Relaxed structures: Mn3Co5Ni2

Films of Mn3Co5Ni2 with (110) faces were cut to different thicknesses. Each has the bulk's composition, and bare surfaces. Indices refer to the conventional cell of the ordered crystal (P4/mmm). The in-plane lattice was held at the bulk's, and all atoms relaxed.

The (110) surface of Mn3Co5Ni2 (P4/mmm), 3.4 Å film, spin-polarized, not the ground state, relaxed in PBEsol:
20
Lattice="17.4613 0 0 0 3.4414 0 0 0 14.7207" pbc="T T F"
Mn 5.323 1.721 6.298
Mn 8.731 1.721 6.257
Mn 12.138 1.721 6.298
Ni 7.034 0 6.55
Ni 10.427 0 6.55
Co 0 0 6.576
Co 3.514 0 6.59
Co 13.947 0 6.59
Co 1.747 1.721 6.578
Co 15.714 1.721 6.578
Co 1.747 0 8.142
Co 15.714 0 8.142
Co 0 1.721 8.145
Co 3.514 1.721 8.13
Co 13.947 1.721 8.13
Ni 7.034 1.721 8.171
Ni 10.427 1.721 8.171
Mn 5.323 0 8.422
Mn 12.138 0 8.422
Mn 8.731 0 8.464

The (110) surface of Mn3Co5Ni2 (P4/mmm), 5.2 Å film, spin-polarized, not the ground state, relaxed in PBEsol:
30
Lattice="17.4613 0 0 0 3.4414 0 0 0 16.4414" pbc="T T F"
Mn 8.731 1.721 6.143
Mn 5.223 1.721 6.18
Mn 12.238 1.721 6.18
Co 0 0 6.507
Co 3.387 0 6.469
Ni 6.977 0 6.478
Ni 10.484 0 6.478
Co 14.075 0 6.469
Co 1.739 1.721 6.532
Co 15.722 1.721 6.532
Co 1.73 0 8.221
Mn 5.207 0 8.221
Mn 8.731 0 8.221
Mn 12.254 0 8.221
Co 15.731 0 8.221
Co 0 1.721 8.221
Co 3.461 1.721 8.221
Ni 6.983 1.721 8.221
Ni 10.478 1.721 8.221
Co 14 1.721 8.221
Co 0 0 9.934
Co 1.739 1.721 9.91
Co 15.722 1.721 9.91
Co 3.387 0 9.973
Ni 6.977 0 9.963
Ni 10.484 0 9.963
Co 14.075 0 9.973
Mn 5.223 1.721 10.261
Mn 8.731 1.721 10.299
Mn 12.238 1.721 10.261

The (110) surface of Mn3Co5Ni2 (P4/mmm), 6.9 Å film, spin-polarized, not the ground state, relaxed in PBEsol:
40
Lattice="17.4613 0 0 0 3.4414 0 0 0 18.1622" pbc="T T F"
Mn 8.731 1.721 6.01
Mn 5.213 1.721 6.069
Mn 12.248 1.721 6.069
Co 3.381 0 6.449
Ni 6.982 0 6.39
Ni 10.48 0 6.39
Co 14.081 0 6.449
Co 0 0 6.53
Co 1.734 1.721 6.535
Co 15.727 1.721 6.535
Mn 5.239 0 8.095
Mn 8.731 0 8.088
Mn 12.222 0 8.095
Ni 6.99 1.721 8.147
Ni 10.471 1.721 8.147
Co 1.766 0 8.215
Co 15.696 0 8.215
Co 0 1.721 8.211
Co 3.486 1.721 8.179
Co 13.975 1.721 8.179
Co 1.766 1.721 9.947
Co 15.696 1.721 9.947
Co 0 0 9.951
Co 3.486 0 9.983
Ni 6.99 0 10.015
Ni 10.471 0 10.015
Co 13.975 0 9.983
Mn 5.239 1.721 10.068
Mn 8.731 1.721 10.074
Mn 12.222 1.721 10.068
Co 1.734 0 11.627
Co 15.727 0 11.627
Co 0 1.721 11.632
Co 3.381 1.721 11.713
Co 14.081 1.721 11.713
Ni 6.982 1.721 11.772
Ni 10.48 1.721 11.772
Mn 5.213 0 12.093
Mn 12.248 0 12.093
Mn 8.731 0 12.152
